Pt4GeSi (Pmn21)

Pt4GeSi was built from Ni4GeSi (Pmn21; itself made from Ni2Si by substitution) by replacing Ni by Pt.

PBEsol: plane-wave DFT (Quantum ESPRESSO), gave the structure
SevenNet-0: machine-learned potential, relaxed for itself

Computing times, on virtual CPUs of a shared server
Method | k-points | One run
PBEsol (Quantum ESPRESSO) | 9×7×5 | 2 min on 16 CPUs
LAK (VASP) | 9×7×5 | not given
SevenNet-0 | n/a | under 1 s on 1 CPU
One run is the wall time to compute the 12-atom cell from scratch, at fixed geometry with those k-points, plus any analysis of its bands, orbitals and charges, which differs between methods.

The cell's proportions changed by 39% as it relaxed. The density of states is a broadened average over interpolated bands, and can be 20% or more from the value at the Fermi level itself.

The crystal is orthorhombic (Pmn21). Its primitive cell in extended XYZ format, in Å:
12
Lattice="3.5373 0 0 0 6.5749 0 0 0 7.6787" pbc="T T T"
Si 1.769 3.282 2.933
Si 0 3.292 6.772
Pt 1.769 1.979 5.001
Pt 0 1.487 2.74
Pt 1.769 5.088 6.58
Pt 0 4.596 1.162
Pt 1.769 2.478 0.712
Pt 0 0.888 6.931
Pt 1.769 5.686 3.092
Pt 0 4.097 4.552
Ge 0 6.566 4.718
Ge 1.769 0.008 0.879

Formation energy (eV/atom): PBEsol gives −0.511, SevenNet-0 gives −0.511
Volume per atom (Å³): PBEsol gives 14.88, SevenNet-0 gives 15.82
Density of states within 0.4 eV of E_F (states/eV per atom): PBEsol gives 0.21

It has no band gap in PBEsol.

At 0 K, SevenNet-0 finds almost no stiffness against one strain.